Relaxed structures: MoNiCu

In MoNiCu, every Cu atom was replaced by Al, Ge or Ru. Each began in the structure of MoNiCu, and the atoms and the lattice relaxed within its symmetry.

MoNiCu (P-6m2), relaxed in LDA (VASP):
{"group": "P-6m2", "cell": {"a": 4.068, "c": 2.487}, "sites": [["Cu", "1d", "1/3", "2/3", 0.5], ["Mo", "1e", "2/3", "1/3", 0], ["Ni", "1b", 0, 0, 0.5]]}

MoNiCu (P-6m2), relaxed in SCAN+rVV10 (VASP):
{"group": "P-6m2", "cell": {"a": 4.095, "c": 2.502}, "sites": [["Cu", "1d", "1/3", "2/3", 0.5], ["Mo", "1e", "2/3", "1/3", 0], ["Ni", "1b", 0, 0, 0.5]]}

MoNiCu (P-6m2), relaxed in HSE06 (our DFT code):
{"group": "P-6m2", "cell": {"a": 4.132, "c": 2.484}, "sites": [["Cu", "1d", "1/3", "2/3", 0.5], ["Mo", "1e", "2/3", "1/3", 0], ["Ni", "1b", 0, 0, 0.5]]}

MoNiAl (P-6m2), spin-polarized, relaxed in LDA (VASP):
{"group": "P-6m2", "cell": {"a": 4.115, "c": 2.667}, "sites": [["Al", "1d", "1/3", "2/3", 0.5], ["Mo", "1e", "2/3", "1/3", 0], ["Ni", "1b", 0, 0, 0.5]]}

MoNiAl (P-6m2), spin-polarized, relaxed in r2SCAN (GPAW) (doubtful):
{"group": "P-6m2", "cell": {"a": 4.154, "c": 2.726}, "sites": [["Al", "1d", "1/3", "2/3", 0.5], ["Mo", "1e", "2/3", "1/3", 0], ["Ni", "1b", 0, 0, 0.5]]}

MoNiAl (P-6m2), spin-polarized, relaxed in SCAN+rVV10 (VASP):
{"group": "P-6m2", "cell": {"a": 4.119, "c": 2.718}, "sites": [["Al", "1d", "1/3", "2/3", 0.5], ["Mo", "1e", "2/3", "1/3", 0], ["Ni", "1b", 0, 0, 0.5]]}

MoNiAl (P-6m2), spin-polarized, relaxed in HSE06 (our DFT code) (doubtful):
{"group": "P-6m2", "cell": {"a": 4.152, "c": 2.731}, "sites": [["Al", "1d", "1/3", "2/3", 0.5], ["Mo", "1e", "2/3", "1/3", 0], ["Ni", "1b", 0, 0, 0.5]]}

MoNiGe (P-6m2), relaxed in LDA (VASP):
{"group": "P-6m2", "cell": {"a": 4.043, "c": 2.75}, "sites": [["Ge", "1d", "1/3", "2/3", 0.5], ["Mo", "1e", "2/3", "1/3", 0], ["Ni", "1b", 0, 0, 0.5]]}

MoNiGe (P-6m2), relaxed in r2SCAN (GPAW):
{"group": "P-6m2", "cell": {"a": 4.087, "c": 2.78}, "sites": [["Ge", "1d", "1/3", "2/3", 0.5], ["Mo", "1e", "2/3", "1/3", 0], ["Ni", "1b", 0, 0, 0.5]]}

MoNiGe (P-6m2), relaxed in SCAN+rVV10 (VASP):
{"group": "P-6m2", "cell": {"a": 4.061, "c": 2.764}, "sites": [["Ge", "1d", "1/3", "2/3", 0.5], ["Mo", "1e", "2/3", "1/3", 0], ["Ni", "1b", 0, 0, 0.5]]}

MoNiGe (P-6m2), relaxed in HSE06 (our DFT code):
{"group": "P-6m2", "cell": {"a": 4.074, "c": 2.766}, "sites": [["Ge", "1d", "1/3", "2/3", 0.5], ["Mo", "1e", "2/3", "1/3", 0], ["Ni", "1b", 0, 0, 0.5]]}

MoNiRu (P-6m2), relaxed in LDA (VASP):
{"group": "P-6m2", "cell": {"a": 4.139, "c": 2.622}, "sites": [["Mo", "1e", "2/3", "1/3", 0], ["Ni", "1b", 0, 0, 0.5], ["Ru", "1d", "1/3", "2/3", 0.5]]}

MoNiRu (P-6m2), relaxed in r2SCAN (GPAW):
{"group": "P-6m2", "cell": {"a": 4.191, "c": 2.648}, "sites": [["Mo", "1e", "2/3", "1/3", 0], ["Ni", "1b", 0, 0, 0.5], ["Ru", "1d", "1/3", "2/3", 0.5]]}

MoNiRu (P-6m2), relaxed in SCAN+rVV10 (VASP):
{"group": "P-6m2", "cell": {"a": 4.168, "c": 2.635}, "sites": [["Mo", "1e", "2/3", "1/3", 0], ["Ni", "1b", 0, 0, 0.5], ["Ru", "1d", "1/3", "2/3", 0.5]]}

MoNiRu (P-6m2), relaxed in HSE06 (our DFT code):
{"group": "P-6m2", "cell": {"a": 4.136, "c": 2.671}, "sites": [["Mo", "1e", "2/3", "1/3", 0], ["Ni", "1b", 0, 0, 0.5], ["Ru", "1d", "1/3", "2/3", 0.5]]}

MoNiRu (P-6m2), held on the lattice of MoNiCu, spin-polarized, relaxed in PBEsol (our DFT code):
{"group": "P-6m2", "cell": {"a": 4.101, "c": 2.503}, "sites": [["Mo", "1e", "2/3", "1/3", 0], ["Ni", "1b", 0, 0, 0.5], ["Ru", "1d", "1/3", "2/3", 0.5]]}

MoNiRu (P-6m2), held on the lattice of MoNiCu, spin-polarized, relaxed in LDA (VASP):
{"group": "P-6m2", "cell": {"a": 4.068, "c": 2.487}, "sites": [["Mo", "1e", "2/3", "1/3", 0], ["Ni", "1b", 0, 0, 0.5], ["Ru", "1d", "1/3", "2/3", 0.5]]}

MoNiRu (P-6m2), held on the lattice of MoNiCu, spin-polarized, relaxed in r2SCAN (GPAW) (doubtful):
{"group": "P-6m2", "cell": {"a": 4.13, "c": 2.511}, "sites": [["Mo", "1e", "2/3", "1/3", 0], ["Ni", "1b", 0, 0, 0.5], ["Ru", "1d", "1/3", "2/3", 0.5]]}

MoNiRu (P-6m2), held on the lattice of MoNiCu, spin-polarized, relaxed in SCAN+rVV10 (VASP):
{"group": "P-6m2", "cell": {"a": 4.095, "c": 2.502}, "sites": [["Mo", "1e", "2/3", "1/3", 0], ["Ni", "1b", 0, 0, 0.5], ["Ru", "1d", "1/3", "2/3", 0.5]]}

MoNiRu (P-6m2), held on the lattice of MoNiCu, spin-polarized, relaxed in HSE06 (our DFT code) (doubtful):
{"group": "P-6m2", "cell": {"a": 4.132, "c": 2.484}, "sites": [["Mo", "1e", "2/3", "1/3", 0], ["Ni", "1b", 0, 0, 0.5], ["Ru", "1d", "1/3", "2/3", 0.5]]}
